Relaxed structures: SiO2

Biaxial strain was applied to SiO2 in the (110) plane. Positive strain is tensile. The atoms and the rest of the lattice relaxed, so that the only stress is the imposed one.

SiO2 (I-42d), relaxed in optB88-vdW (CP2K):
{"group": "I-42d", "cell": {"a": 4.846, "c": 7.321}, "sites": [["O", "8d", 0.1213, 0.25, 0.125], ["Si", "4a", 0, 0, 0]]}

SiO2 (I-42d), -1.5% biaxial strain in the (110) plane, relaxed in r2SCAN (VASP):
{"group": "Fdd2", "cell": {"a": 6.915, "b": 7.032, "c": 7.215}, "sites": [["O", "16b", 0.0721, 0.3233, 0.6252], ["Si", "8a", 0, 0, 0.2497]]}

SiO2 (I-42d), -1.5% biaxial strain in the (110) plane, relaxed in PBEsol (Quantum ESPRESSO):
{"group": "Fdd2", "cell": {"a": 6.936, "b": 7.052, "c": 7.218}, "sites": [["O", "16b", 0.072, 0.3232, 0.6252], ["Si", "8a", 0, 0, 0.2497]]}

SiO2 (I-42d), -1.5% biaxial strain in the (110) plane, relaxed in optB88-vdW (CP2K):
{"group": "Fdd2", "cell": {"a": 6.75, "b": 6.878, "c": 7.211}, "sites": [["O", "16b", 0.0598, 0.3114, 0.6252], ["Si", "8a", 0, 0, 0.2495]]}

SiO2 (I-42d), -3% biaxial strain in the (110) plane, relaxed in r2SCAN (VASP) (doubtful):
{"group": "Fdd2", "cell": {"a": 6.809, "b": 7.047, "c": 7.105}, "sites": [["O", "16b", 0.0671, 0.1804, 0.3746], ["Si", "8a", 0, 0, 0.2508]]}

SiO2 (I-42d), -3% biaxial strain in the (110) plane, relaxed in PBEsol (Quantum ESPRESSO):
{"group": "Fdd2", "cell": {"a": 6.831, "b": 7.067, "c": 7.108}, "sites": [["O", "16b", 0.0669, 0.1806, 0.3746], ["Si", "8a", 0, 0, 0.2508]]}

SiO2 (I-42d), -3% biaxial strain in the (110) plane, relaxed in optB88-vdW (CP2K):
{"group": "Fdd2", "cell": {"a": 6.648, "b": 6.917, "c": 7.101}, "sites": [["O", "16b", 0.0557, 0.3092, 0.6256], ["Si", "8a", 0, 0, 0.2489]]}

SiO2 (I-42d), -4.5% biaxial strain in the (110) plane, relaxed in r2SCAN (VASP) (doubtful):
{"group": "Fdd2", "cell": {"a": 6.704, "b": 7.065, "c": 6.995}, "sites": [["O", "16b", 0.0622, 0.1837, 0.3743], ["Si", "8a", 0, 0, 0.2514]]}

SiO2 (I-42d), -4.5% biaxial strain in the (110) plane, relaxed in PBEsol (Quantum ESPRESSO):
{"group": "Fdd2", "cell": {"a": 6.725, "b": 7.083, "c": 6.998}, "sites": [["O", "16b", 0.0619, 0.184, 0.3743], ["Si", "8a", 0, 0, 0.2514]]}

SiO2 (I-42d), -4.5% biaxial strain in the (110) plane, relaxed in optB88-vdW (CP2K):
{"group": "Fdd2", "cell": {"a": 6.545, "b": 6.97, "c": 6.991}, "sites": [["O", "16b", 0.0519, 0.3075, 0.626], ["Si", "8a", 0, 0, 0.2481]]}

SiO2 (I-42d), -4.5% biaxial strain in the (110) plane, other dimensions held, relaxed in r2SCAN (VASP):
{"group": "Fdd2", "cell": {"a": 6.704, "b": 7.02, "c": 6.995}, "sites": [["O", "16b", 0.0614, 0.1849, 0.3744], ["Si", "8a", 0, 0, 0.2512]]}

SiO2 (I-42d), -4.5% biaxial strain in the (110) plane, other dimensions held, relaxed in PBEsol (Quantum ESPRESSO):
{"group": "Fdd2", "cell": {"a": 6.725, "b": 7.042, "c": 6.998}, "sites": [["O", "16b", 0.0612, 0.1851, 0.3744], ["Si", "8a", 0, 0, 0.2513]]}

SiO2 (I-42d), -4.5% biaxial strain in the (110) plane, other dimensions held, relaxed in optB88-vdW (CP2K):
{"group": "Fdd2", "cell": {"a": 6.545, "b": 6.853, "c": 6.991}, "sites": [["O", "16b", 0.0501, 0.3044, 0.6257], ["Si", "8a", 0, 0, 0.2486]]}
